Relaxed structures: CoNbO4

Hydrostatic pressure was applied to CoNbO4. The atoms and the lattice relaxed at each pressure.

CoNbO4 (Cmmm), at 5 GPa, relaxed in PBEsol (VASP):
{"group": "Cmmm", "cell": {"a": 6.287, "b": 6.355, "c": 2.958}, "sites": [["Co", "2c", 0, 0.5, 0.5], ["Nb", "2a", 0, 0, 0], ["O", "4g", 0.1868, 0.5, 0], ["O", "4j", 0, 0.2061, 0.5]]}

CoNbO4 (Cmmm), at 10 GPa, relaxed in PBEsol (VASP):
{"group": "Cmmm", "cell": {"a": 6.246, "b": 6.312, "c": 2.945}, "sites": [["Co", "2c", 0, 0.5, 0.5], ["Nb", "2a", 0, 0, 0], ["O", "4g", 0.1865, 0.5, 0], ["O", "4j", 0, 0.2069, 0.5]]}

CoNbO4 (Cmmm), at 15 GPa, relaxed in PBEsol (VASP):
{"group": "Cmmm", "cell": {"a": 6.209, "b": 6.272, "c": 2.933}, "sites": [["Co", "2c", 0, 0.5, 0.5], ["Nb", "2a", 0, 0, 0], ["O", "4g", 0.1862, 0.5, 0], ["O", "4j", 0, 0.2075, 0.5]]}
